Relaxed structures: NaBiO3

In NaBiO3, every Bi atom was replaced by Nb or Sb. Each began in the structure of NaBiO3, and the atoms and the lattice relaxed within its symmetry.

NaBiO3 (R-3), relaxed in PBEsol (VASP):
{"group": "R-3", "cell": {"a": 5.606, "c": 16.005}, "sites": [["Bi", "6c", 0, 0, 0.3431], ["Na", "6c", 0, 0, 0.1379], ["O", "18f", 0.0171, 0.6291, 0.9251]]}

NaBiO3 (R-3), relaxed in PBE (CP2K):
{"group": "R-3", "cell": {"a": 5.741, "c": 16.28}, "sites": [["Bi", "6c", 0, 0, 0.344], ["Na", "6c", 0, 0, 0.1374], ["O", "18f", 0.0186, 0.3883, 0.9246]]}

NaSbO3 (R-3), relaxed in PBE (CP2K):
{"group": "R-3", "cell": {"a": 5.466, "c": 16.256}, "sites": [["Na", "6c", 0, 0, 0.1377], ["O", "18f", 0.0117, 0.622, 0.9285], ["Sb", "6c", 0, 0, 0.3399]]}

NaSbO3 (R-3), held on the lattice of NaBiO3, relaxed in PBEsol (VASP):
{"group": "R-3", "cell": {"a": 5.606, "c": 16.006}, "sites": [["Na", "6c", 0, 0, 0.1317], ["O", "18f", 0.0095, 0.3968, 0.9302], ["Sb", "6c", 0, 0, 0.3386]]}

NaSbO3 (R-3), held on the lattice of NaBiO3, relaxed in PBE (CP2K):
{"group": "R-3", "cell": {"a": 5.741, "c": 16.274}, "sites": [["Na", "6c", 0, 0, 0.131], ["O", "18f", 0.0107, 0.6149, 0.9294], ["Sb", "6c", 0, 0, 0.3393]]}
